Relaxed structures: CuO

The amount of Ga in CuO was varied, by putting it in place of one Cu atom in cells of 36, 16 and 8 atoms. In each cell the atoms and the lattice relaxed.

Ga substituting for Cu in CuO (P63mc), 5.56% Ga, relaxed in LDA (VASP):
{"group": "R3m", "cell": {"a": 9.168, "c": 15.852}, "sites": [["Cu", "3a", 0, 0, 0.224], ["Cu", "3a", 0, 0, 0.5637], ["Cu", "9b", 0.2183, 0.1091, 0.3947], ["Cu", "9b", 0.2195, 0.439, 0.3924], ["Cu", "9b", 0.2205, 0.4411, 0.7216], ["Cu", "18c", 0.0016, 0.3243, 0.2265], ["Ga", "3a", 0, 0, 0.8869], ["O", "3a", 0, 0, 0.0038], ["O", "3a", 0, 0, 0.3423], ["O", "3a", 0, 0, 0.6823], ["O", "9b", 0.2195, 0.1097, 0.8476], ["O", "9b", 0.2195, 0.1097, 0.5126], ["O", "9b", 0.2205, 0.1102, 0.1732], ["O", "18c", 0.0037, 0.3361, 0.0113]]}

Ga substituting for Cu in CuO (P63mc), 12.5% Ga, relaxed in LDA (VASP):
{"group": "P3m1", "cell": {"a": 6.184, "c": 5.165}, "sites": [["Cu", "1c", "2/3", "1/3", 0.5687], ["Cu", "3d", 0.161, 0.3221, 0.4799], ["Cu", "3d", 0.377, 0.1885, 0.9901], ["Ga", "1b", "1/3", "2/3", 0.981], ["O", "1b", "1/3", "2/3", 0.6185], ["O", "1c", "2/3", "1/3", 0.2021], ["O", "3d", 0.1711, 0.3422, 0.1062], ["O", "3d", 0.3177, 0.1589, 0.631]]}

Ga substituting for Cu in CuO (P63mc), 25% Ga, relaxed in LDA (VASP):
8
Lattice="3.1378 0 0 -1.5689 2.7174 0 0 0 10.5398" pbc="T T T"
Ga 0 1.812 0.083
O 0 1.812 1.893
Cu 1.569 0.906 2.765
O 1.569 0.906 4.631
Cu 0 1.812 5.234
O 0 1.812 7.322
Cu 1.569 0.906 7.601
O 1.569 0.906 10.017
